Relaxed structures: W3Mo2Ge4Si6

The amount of As in W3Mo2Ge4Si6 was varied, by putting it in place of one Ge atom (site 1 of 4) in cells of 30 and 15 atoms. In each cell the atoms and the lattice relaxed.

W3Mo2Ge4Si6 (I4mm), relaxed in rSCAN (VASP):
{"group": "I4mm", "cell": {"a": 3.256, "c": 39.836}, "sites": [["Ge", "2a", 0, 0, 0.0689], ["Ge", "2a", 0, 0, 0.5315], ["Ge", "2a", 0, 0, 0.7329], ["Ge", "2a", 0, 0, 0.867], ["Mo", "2a", 0, 0, 0.6021], ["Mo", "2a", 0, 0, 0.8], ["Si", "2a", 0, 0, 0.1344], ["Si", "2a", 0, 0, 0.268], ["Si", "2a", 0, 0, 0.3319], ["Si", "2a", 0, 0, 0.4656], ["Si", "2a", 0, 0, 0.667], ["Si", "2a", 0, 0, 0.933], ["W", "2a", 0, 0, 0.1994], ["W", "2a", 0, 0, 0.4006], ["W", "2a", 0, 0, 0.9978]]}

As substituting for Ge (site 1 of 4) in W3Mo2Ge4Si6 (I4mm), 12.5% As, relaxed in PBE (VASP):
30
Lattice="-3.2731 3.2731 0 -3.2732 -3.2732 0 -1.6366 -1.6366 20.1665" pbc="T T T"
W -3.273 -3.273 0.1
W -3.273 0 0.099
Si -4.91 -1.637 1.413
Si -1.637 -1.637 1.413
Si -3.273 -3.273 2.715
Si -3.273 0 2.71
W -4.91 -1.637 4.004
W -1.637 -1.637 4.004
Ge -3.273 -3.273 5.376
Ge -3.273 0 5.374
Si -4.91 -1.637 6.782
Si -1.637 -1.637 6.783
Mo -3.273 -3.273 8.067
Mo -3.273 0 8.067
Si -4.91 -1.637 9.344
Si -1.637 -1.637 9.345
Ge -3.273 -3.273 10.757
Ge -3.273 0 10.757
W -4.91 -1.637 12.124
W -1.637 -1.637 12.136
Si -3.273 -3.273 13.421
Si -3.273 0 13.42
Si -4.91 -1.637 14.688
Si -1.637 -1.637 14.726
Mo -3.273 -3.273 16.05
Mo -3.273 0 16.049
As -4.91 -1.637 17.344
Ge -1.637 -1.637 17.395
Ge -3.273 -3.273 18.935
Ge -3.273 0 18.934

As substituting for Ge (site 1 of 4) in W3Mo2Ge4Si6 (I4mm), 25% As, relaxed in PBE (VASP):
15
Lattice="0 -3.2718 0 -3.2718 0 0 1.6359 -1.6359 -20.255" pbc="T T T"
W -1.636 -1.636 -20.131
Si 0 -3.272 -18.81
Si -1.636 -1.636 -17.514
W 0 -3.272 -16.222
Ge -1.636 -1.636 -14.849
Si 0 -3.272 -13.441
Mo -1.636 -1.636 -12.157
Si 0 -3.272 -10.875
Ge -1.636 -1.636 -9.464
W 0 -3.272 -8.088
Si -1.636 -1.636 -6.795
Si 0 -3.272 -5.523
Mo -1.636 -1.636 -4.154
As 0 -3.272 -2.816
Ge -1.636 -1.636 -1.201

As substituting for Ge (site 1 of 4) in W3Mo2Ge4Si6 (I4mm), 25% As, relaxed in rSCAN (VASP):
15
Lattice="0 -3.2567 0 -3.2567 0 0 1.6284 -1.6284 -20.0483" pbc="T T T"
W -1.628 -1.628 -19.938
Si 0 -3.257 -18.621
Si -1.628 -1.628 -17.334
W 0 -3.257 -16.056
Ge -1.628 -1.628 -14.706
Si 0 -3.257 -13.309
Mo -1.628 -1.628 -12.034
Si 0 -3.257 -10.763
Ge -1.628 -1.628 -9.364
W 0 -3.257 -8.008
Si -1.628 -1.628 -6.727
Si 0 -3.257 -5.464
Mo -1.628 -1.628 -4.1
As 0 -3.257 -2.778
Ge -1.628 -1.628 -1.184
